Relaxed structures: BP

Films of BP with (11-20) faces were cut to different thicknesses. Each has the bulk's composition, and bare surfaces. The in-plane lattice was held at the bulk's, and all atoms relaxed.

BP (P63mc), relaxed in PBE+D4 (CP2K):
{"group": "P6_3mc", "cell": {"a": 3.165, "c": 5.251}, "sites": [["B", "2b", "1/3", "2/3", 0], ["P", "2b", "1/3", "2/3", 0.374]]}

The (11-20) surface of BP (P63mc), 4.8 Å film, relaxed in PBE (Quantum ESPRESSO):
12
Lattice="5.3013 0 0 0 5.5411 0 0 0 16.2005" pbc="T T F"
P 3.378 0.969 6.387
P 0.727 4.572 6.387
B 5.188 0.691 6.805
B 2.538 4.85 6.805
B 2.69 1.817 8.1
P 0.737 1.866 8.1
B 0.039 3.724 8.1
P 3.388 3.675 8.1
B 5.188 0.691 9.396
B 2.538 4.85 9.396
P 3.378 0.969 9.814
P 0.727 4.572 9.814

The (11-20) surface of BP (P63mc), 4.8 Å film, relaxed in PBE+D4 (CP2K):
12
Lattice="5.2511 0 0 0 5.4824 0 0 0 16.2005" pbc="T T F"
P 3.34 0.975 6.383
P 0.715 4.508 6.383
B 5.142 0.685 6.804
B 2.516 4.798 6.804
P 0.732 1.844 8.1
B 2.668 1.795 8.1
P 3.357 3.638 8.1
B 0.042 3.688 8.1
B 5.142 0.685 9.397
B 2.516 4.798 9.397
P 3.34 0.975 9.817
P 0.715 4.508 9.817

The (11-20) surface of BP (P63mc), 8.0 Å film, relaxed in PBE (Quantum ESPRESSO):
20
Lattice="5.3013 0 0 0 5.5411 0 0 0 19.401" pbc="T T F"
P 3.373 0.95 6.435
P 0.722 4.591 6.435
B 5.181 0.705 6.822
B 2.53 4.836 6.822
B 2.667 1.841 8.08
P 0.704 1.868 8.088
B 0.016 3.7 8.08
P 3.355 3.673 8.088
B 0.011 0.919 9.7
P 3.334 0.932 9.7
P 0.684 4.609 9.7
B 2.662 4.622 9.7
B 2.667 1.841 11.321
P 0.704 1.868 11.313
B 0.016 3.7 11.321
P 3.355 3.673 11.313
B 5.181 0.705 12.579
B 2.53 4.836 12.579
P 3.373 0.95 12.966
P 0.722 4.591 12.966

The (11-20) surface of BP (P63mc), 8.0 Å film, relaxed in PBE+D4 (CP2K):
20
Lattice="5.2511 0 0 0 5.4824 0 0 0 19.401" pbc="T T F"
P 3.335 0.955 6.446
P 0.709 4.528 6.446
B 5.134 0.7 6.836
B 2.508 4.783 6.836
P 0.699 1.848 8.106
B 2.643 1.82 8.094
P 3.325 3.635 8.106
B 0.018 3.662 8.094
B 0.013 0.91 9.7
P 3.305 0.921 9.7
P 0.679 4.561 9.7
B 2.638 4.572 9.7
P 0.699 1.848 11.295
B 2.643 1.82 11.307
P 3.325 3.635 11.295
B 0.018 3.662 11.307
B 5.134 0.7 12.565
B 2.508 4.783 12.565
P 3.335 0.955 12.955
P 0.709 4.528 12.955

The (11-20) surface of BP (P63mc), 11.2 Å film, relaxed in PBE (Quantum ESPRESSO):
28
Lattice="5.3013 0 0 0 5.5411 0 0 0 22.6015" pbc="T T F"
P 3.369 0.948 6.447
P 0.718 4.593 6.447
B 5.178 0.709 6.824
B 2.527 4.832 6.824
B 2.66 1.847 8.083
P 0.698 1.868 8.091
B 0.009 3.695 8.083
P 3.349 3.674 8.091
B 0.008 0.92 9.705
P 3.33 0.927 9.693
P 0.679 4.614 9.693
B 2.659 4.622 9.705
B 2.666 1.841 11.301
P 0.682 1.852 11.301
B 0.016 3.7 11.301
P 3.333 3.689 11.301
B 0.008 0.92 12.897
P 3.33 0.927 12.908
P 0.679 4.614 12.908
B 2.659 4.622 12.897
B 2.66 1.847 14.519
P 0.698 1.868 14.51
B 0.009 3.695 14.519
P 3.349 3.674 14.51
B 5.178 0.709 15.778
B 2.527 4.832 15.778
P 3.369 0.948 16.154
P 0.718 4.593 16.154

The (11-20) surface of BP (P63mc), 11.2 Å film, relaxed in PBE+D4 (CP2K):
28
Lattice="5.2511 0 0 0 5.4824 0 0 0 22.6015" pbc="T T F"
P 3.33 0.953 6.474
P 0.705 4.53 6.474
B 5.131 0.704 6.853
B 2.505 4.779 6.853
P 0.692 1.847 8.126
B 2.636 1.825 8.113
P 3.318 3.636 8.126
B 0.01 3.657 8.113
B 0.008 0.911 9.721
P 3.3 0.916 9.71
P 0.674 4.566 9.71
B 2.634 4.572 9.721
P 0.677 1.833 11.301
B 2.641 1.821 11.301
P 3.303 3.649 11.301
B 0.015 3.661 11.301
B 0.008 0.911 12.88
P 3.3 0.916 12.892
P 0.674 4.566 12.892
B 2.634 4.572 12.88
P 0.692 1.847 14.476
B 2.636 1.825 14.488
P 3.318 3.636 14.476
B 0.01 3.657 14.488
B 5.131 0.704 15.748
B 2.505 4.779 15.748
P 3.33 0.953 16.128
P 0.705 4.53 16.128

The (11-20) surface of BP (P63mc), 14.4 Å film, relaxed in PBE (Quantum ESPRESSO):
36
Lattice="5.3013 0 0 0 5.5411 0 0 0 25.802" pbc="T T F"
P 3.366 0.948 6.451
P 0.716 4.593 6.451
B 5.176 0.71 6.824
B 2.526 4.831 6.824
B 2.657 1.847 8.085
P 0.696 1.867 8.092
B 0.006 3.694 8.085
P 3.346 3.674 8.092
B 0.006 0.92 9.705
P 3.327 0.927 9.695
P 0.677 4.614 9.695
B 2.657 4.621 9.705
P 0.678 1.85 11.301
B 2.662 1.843 11.3
B 0.011 3.698 11.3
P 3.328 3.691 11.301
B 0.007 0.923 12.901
P 3.326 0.922 12.901
P 0.676 4.619 12.901
B 2.658 4.618 12.901
P 0.678 1.85 14.501
B 2.662 1.843 14.502
B 0.011 3.698 14.502
P 3.328 3.691 14.501
B 0.006 0.92 16.097
P 3.327 0.927 16.107
P 0.677 4.614 16.107
B 2.657 4.621 16.097
B 2.657 1.847 17.717
P 0.696 1.867 17.71
B 0.006 3.694 17.717
P 3.346 3.674 17.71
B 5.176 0.71 18.978
B 2.526 4.831 18.978
P 3.366 0.948 19.351
P 0.716 4.593 19.351

The (11-20) surface of BP (P63mc), 14.4 Å film, relaxed in PBE+D4 (CP2K):
36
Lattice="5.2511 0 0 0 5.4824 0 0 0 25.802" pbc="T T F"
P 3.328 0.952 6.494
P 0.702 4.53 6.494
B 5.129 0.705 6.871
B 2.503 4.778 6.871
P 0.69 1.847 8.143
B 2.633 1.826 8.132
P 3.315 3.636 8.143
B 0.007 3.657 8.132
B 0.006 0.911 9.738
P 3.297 0.917 9.728
P 0.672 4.566 9.728
B 2.632 4.572 9.738
P 0.673 1.831 11.318
B 2.636 1.824 11.316
B 0.011 3.659 11.316
P 3.298 3.652 11.318
B 0.007 0.913 12.901
P 3.296 0.912 12.901
P 0.67 4.57 12.901
B 2.633 4.569 12.901
P 0.673 1.831 14.484
B 2.636 1.824 14.486
B 0.011 3.659 14.486
P 3.298 3.652 14.484
B 0.006 0.911 16.064
P 3.297 0.917 16.074
P 0.672 4.566 16.074
B 2.632 4.572 16.064
P 0.69 1.847 17.659
B 2.633 1.826 17.67
P 3.315 3.636 17.659
B 0.007 3.657 17.67
B 5.129 0.705 18.931
B 2.503 4.778 18.931
P 3.328 0.952 19.308
P 0.702 4.53 19.308
